Crystal record: Ta5Co11 (P4mm)

This crystal was built from Ti5Co11 (P4mm; itself made from Ti5Al11 by substitution) by replacing Ti by Ta.

Structure relaxed by PBEsol in the program VASP. Relaxed separately: the machine-learned potential MACE-MPA-0.

Computing times, on virtual CPUs of a shared server
Method | k-points | One run
PBEsol (VASP) | 9×9×2 | 3.4 min on 16 CPUs
MACE-MPA-0 | n/a | under 1 s on 1 CPU
One run is the wall time to compute the 16-atom cell from scratch, at fixed geometry with those k-points, plus any analysis of its bands, orbitals and charges, which differs between methods.

The density of states is a broadened average over interpolated bands, and can be 20% or more from the value at the Fermi level itself. The spins were started parallel, and another order may lie lower.

The crystal is tetragonal, P4mm (No. 99), with a = 3.699 Å, c = 14.218 Å. Its sites are Ta 1b (1/2, 1/2, 0.3802), 1a (0, 0, 0.8696), 1a (0, 0, 0.1201), 1b (1/2, 1/2, 0.6249), 1b (1/2, 1/2, 0.1301); Co 2c (0, 1/2, 0.9909), 2c (0, 1/2, 0.5027), 2c (0, 1/2, 0.2592), 2c (0, 1/2, 0.7471), 1a (0, 0, 0.6251), 1a (0, 0, 0.3795), 1b (1/2, 1/2, 0.8709).

Formation energy (eV/atom): PBEsol gives −0.163, MACE-MPA-0 gives −0.120
Spin moment per atom (μB): PBEsol gives 0.21
Volume per atom (Å³): PBEsol gives 12.16, MACE-MPA-0 gives 12.77
Bulk modulus (GPa): MACE-MPA-0 gives 211
Density of states within 0.4 eV of E_F (states/eV per atom): PBEsol gives 1.08

It has no band gap in PBEsol, and the states at the Fermi level are mainly Co d.

At 0 K, MACE-MPA-0 finds it unstable, with imaginary vibration in a supercell of 64 atoms (down to 30i cm⁻¹).